Relaxed structures: NaAgH2S2

In NaAgH2S2, every Ag atom was replaced by Li, K or Cu. Each began in the structure of NaAgH2S2, and the atoms and the lattice relaxed within its symmetry.

NaKH2S2 (Pccm), held on the lattice of NaAgH2S2, relaxed in PBE (GPAW):
{"group": "Pccm", "cell": {"a": 5.397, "b": 6.404, "c": 7.154}, "sites": [["H", "4q", 0.4166, 0.1238, 0], ["K", "2h", 0.5, 0.5, 0.25], ["Na", "2e", 0, 0, 0.25], ["S", "4q", 0.2081, 0.2428, 0]]}
